Crystal record: Y3NiSn5 (P-62m)

The starting structure is a calculated one from the Alexandria database (agm002297332).

How was it computed?
Our DFT code relaxed the cell in r2SCAN, with our DFT code's soft PAW datasets, plane waves to 500 eV, Gaussian smearing of 0.1 eV. That geometry also served for the hybrid HSE06 (our DFT code). A copy was also relaxed with PBEsol (our DFT code) and the machine-learned potential MACE-MPA-0.

Computing times, on virtual CPUs of a shared AMD EPYC server
Method | k-points | One run
r2SCAN (our DFT code) | 5×5×7 | 56 s on 1 CPU
r2SCAN (VASP) | 5×5×7 | not given
PBEsol (our DFT code) | 5×5×7 | 38 s on 1 CPU
r2SCAN+rVV10 (our DFT code) | 5×5×7 | 38 s on 1 CPU
HSE06 (our DFT code) | 5×5×7 | 60 s on 6 CPUs
MACE-MPA-0 | n/a | under 1 s on 1 CPU
One run is the wall time to compute the 9-atom cell from scratch, at fixed geometry with those k-points, plus any analysis of its bands, orbitals and charges, which differs between methods.

The properties listed below are for a state with no moment on Ni. HSE06 tends to make a metal's bands too wide and its moments too large, so a GGA is often nearer to measurement. The density of states is a broadened average over interpolated bands, and can be 20% or more from the value at the Fermi level itself.

What does the calculation predict?
Method | Formation energy (eV/atom) | Volume per atom (Å³) | Density of states at E_F (states/eV per atom) | Highest phonon at Γ (cm⁻¹)
r2SCAN | −0.577 | 24.42 | 0.56 | n/a
HSE06 | n/a | n/a | 0.45 | n/a
PBEsol | −0.626 | 23.63 | 0.60 | 176
MACE-MPA-0 | −0.586 | 24.53 | n/a | 162

It has no band gap in r2SCAN, and the states at the Fermi level are mainly Y d and Sn p. It has none in HSE06 either.

What is known of its stability?
At 0 K, PBEsol finds it unstable against strain.

Where are the atoms?
The crystal is hexagonal, P-62m (No. 189), with a = 7.747 Å, c = 4.229 Å. Its sites are Ni 1a (0, 0, 0); Y 3f (0, 0.6261, 0); Sn 2d (1/3, 2/3, 1/2), 3g (0, 0.2324, 1/2).